Relaxed structures: ZrNiAl

In ZrNiAl, every Ni atom was replaced by Pd or Ir. Each began in the structure of ZrNiAl, and the atoms and the lattice relaxed within its symmetry.

ZrNiAl (P63/mmc), relaxed in PBEsol (our DFT code):
{"group": "P6_3/mmc", "cell": {"a": 4.435, "c": 5.464}, "sites": [["Al", "2a", 0, 0, 0], ["Ni", "2d", "1/3", "2/3", 0.75], ["Zr", "2c", "1/3", "2/3", 0.25]]}

ZrNiAl (P63/mmc), relaxed in rev-vdW-DF2 (VASP):
{"group": "P6_3/mmc", "cell": {"a": 4.465, "c": 5.495}, "sites": [["Al", "2a", 0, 0, 0], ["Ni", "2d", "1/3", "2/3", 0.75], ["Zr", "2c", "1/3", "2/3", 0.25]]}

ZrNiAl (P63/mmc), relaxed in r2SCAN+rVV10 (VASP):
{"group": "P6_3/mmc", "cell": {"a": 4.451, "c": 5.474}, "sites": [["Al", "2a", 0, 0, 0], ["Ni", "2d", "1/3", "2/3", 0.75], ["Zr", "2c", "1/3", "2/3", 0.25]]}

ZrNiAl (P63/mmc), relaxed in SCAN+rVV10 (VASP):
{"group": "P6_3/mmc", "cell": {"a": 4.442, "c": 5.468}, "sites": [["Al", "2a", 0, 0, 0], ["Ni", "2d", "1/3", "2/3", 0.75], ["Zr", "2c", "1/3", "2/3", 0.25]]}

ZrPdAl (P63/mmc), relaxed in PBEsol (our DFT code):
{"group": "P6_3/mmc", "cell": {"a": 4.613, "c": 5.638}, "sites": [["Al", "2a", 0, 0, 0], ["Pd", "2d", "1/3", "2/3", 0.75], ["Zr", "2c", "1/3", "2/3", 0.25]]}

ZrPdAl (P63/mmc), relaxed in rev-vdW-DF2 (VASP):
{"group": "P6_3/mmc", "cell": {"a": 4.644, "c": 5.669}, "sites": [["Al", "2a", 0, 0, 0], ["Pd", "2d", "1/3", "2/3", 0.75], ["Zr", "2c", "1/3", "2/3", 0.25]]}

ZrPdAl (P63/mmc), relaxed in r2SCAN+rVV10 (VASP):
{"group": "P6_3/mmc", "cell": {"a": 4.636, "c": 5.652}, "sites": [["Al", "2a", 0, 0, 0], ["Pd", "2d", "1/3", "2/3", 0.75], ["Zr", "2c", "1/3", "2/3", 0.25]]}

ZrPdAl (P63/mmc), relaxed in SCAN+rVV10 (VASP):
{"group": "P6_3/mmc", "cell": {"a": 4.619, "c": 5.649}, "sites": [["Al", "2a", 0, 0, 0], ["Pd", "2d", "1/3", "2/3", 0.75], ["Zr", "2c", "1/3", "2/3", 0.25]]}

ZrIrAl (P63/mmc), unstable to distortion according to a learned potential, relaxed in PBEsol (our DFT code):
{"group": "P6_3/mmc", "cell": {"a": 4.625, "c": 5.52}, "sites": [["Al", "2a", 0, 0, 0], ["Ir", "2d", "1/3", "2/3", 0.75], ["Zr", "2c", "1/3", "2/3", 0.25]]}

ZrIrAl (P63/mmc), unstable to distortion according to a learned potential, relaxed in rev-vdW-DF2 (VASP):
{"group": "P6_3/mmc", "cell": {"a": 4.654, "c": 5.551}, "sites": [["Al", "2a", 0, 0, 0], ["Ir", "2d", "1/3", "2/3", 0.75], ["Zr", "2c", "1/3", "2/3", 0.25]]}

ZrIrAl (P63/mmc), unstable to distortion according to a learned potential, relaxed in r2SCAN+rVV10 (VASP):
{"group": "P6_3/mmc", "cell": {"a": 4.643, "c": 5.542}, "sites": [["Al", "2a", 0, 0, 0], ["Ir", "2d", "1/3", "2/3", 0.75], ["Zr", "2c", "1/3", "2/3", 0.25]]}

ZrIrAl (P63/mmc), unstable to distortion according to a learned potential, relaxed in SCAN+rVV10 (VASP):
{"group": "P6_3/mmc", "cell": {"a": 4.617, "c": 5.522}, "sites": [["Al", "2a", 0, 0, 0], ["Ir", "2d", "1/3", "2/3", 0.75], ["Zr", "2c", "1/3", "2/3", 0.25]]}

ZrPdAl (P63/mmc), held on the lattice of ZrNiAl, relaxed in r2SCAN (our DFT code):
{"group": "P6_3/mmc", "cell": {"a": 4.46, "c": 5.49}, "sites": [["Al", "2a", 0, 0, 0], ["Pd", "2d", "1/3", "2/3", 0.75], ["Zr", "2c", "1/3", "2/3", 0.25]]}

ZrPdAl (P63/mmc), held on the lattice of ZrNiAl, relaxed in PBEsol (our DFT code):
{"group": "P6_3/mmc", "cell": {"a": 4.435, "c": 5.464}, "sites": [["Al", "2a", 0, 0, 0], ["Pd", "2d", "1/3", "2/3", 0.75], ["Zr", "2c", "1/3", "2/3", 0.25]]}

ZrPdAl (P63/mmc), held on the lattice of ZrNiAl, relaxed in rev-vdW-DF2 (VASP):
{"group": "P6_3/mmc", "cell": {"a": 4.465, "c": 5.495}, "sites": [["Al", "2a", 0, 0, 0], ["Pd", "2d", "1/3", "2/3", 0.75], ["Zr", "2c", "1/3", "2/3", 0.25]]}

ZrPdAl (P63/mmc), held on the lattice of ZrNiAl, relaxed in r2SCAN+rVV10 (VASP):
{"group": "P6_3/mmc", "cell": {"a": 4.451, "c": 5.474}, "sites": [["Al", "2a", 0, 0, 0], ["Pd", "2d", "1/3", "2/3", 0.75], ["Zr", "2c", "1/3", "2/3", 0.25]]}

ZrPdAl (P63/mmc), held on the lattice of ZrNiAl, relaxed in SCAN+rVV10 (VASP):
{"group": "P6_3/mmc", "cell": {"a": 4.442, "c": 5.468}, "sites": [["Al", "2a", 0, 0, 0], ["Pd", "2d", "1/3", "2/3", 0.75], ["Zr", "2c", "1/3", "2/3", 0.25]]}
